Computed properties of SbNb2VO10 (Pm)

This crystal was built from TaNb2VO10 (Pm; itself made from Ta2O5 by substitution) by replacing Ta by Sb.

The geometry is from r2SCAN (VASP, 520 eV cutoff) under symmetry constraints. Single-point runs followed with the hybrid HSE06 (VASP). Values from PBE (VASP) follow a separate relaxation.

Computing times, on virtual CPUs of a shared server
Method | k-points | One run
r2SCAN (VASP) | 7×7×2 | not given
r2SCAN (GPAW) | 7×7×2 | 13 min on 8 CPUs
PBE (VASP) | 7×7×2 | not given
LAK (VASP) | 7×7×2 | not given
HSE06 (VASP) | 4×4×1 | not given
One run is the wall time to compute the 14-atom cell from scratch, at fixed geometry with those k-points, plus any analysis of its bands, orbitals and charges, which differs between methods.

A machine-learned potential finds that this structure, once disturbed, distorts and gains at least 34 meV per atom.

The crystal is monoclinic, Pm (No. 6), with a = 3.820 Å, b = 3.756 Å, c = 12.842 Å, β = 92.9°. Its sites are O 1b (0.665, 1/2, 0.3788), 1b (0.793, 1/2, 0.1012), 1a (0.215, 0, 0.4323), 1a (0.288, 0, 0.0701), 1a (0.779, 0, 0.2412), 1b (0.256, 1/2, 0.8948), 1b (0.284, 1/2, 0.5958), 1a (0.762, 0, 0.9435), 1a (0.745, 0, 0.5620), 1a (0.227, 0, 0.7544); V 1a (0.766, 0, 0.1086); Nb 1a (0.731, 0, 0.3957), 1a (0.234, 0, 0.6124); Sb 1a (0.255, 0, 0.9092).

At 0 K, the machine-learned potential SevenNet-0 finds it unstable, with imaginary vibration at the zone centre (down to 526i cm⁻¹).

Band gap (eV): r2SCAN gives 0.85, HSE06 gives 1.72, PBE gives 0.77
Formation energy (eV/atom): r2SCAN gives −2.393, PBE gives −2.170
Volume per atom (Å³): r2SCAN gives 13.15, PBE gives 13.53
Harmonic-mean electron mass (m_e): r2SCAN gives 1.268, PBE gives 2.298

In r2SCAN the gap is indirect; the valence edge is mainly O p; the conduction edge is mainly V d. Local-orbital vdW-DF-C09 in the program SIESTA has no result, as its relaxation didn't settle in 14 steps.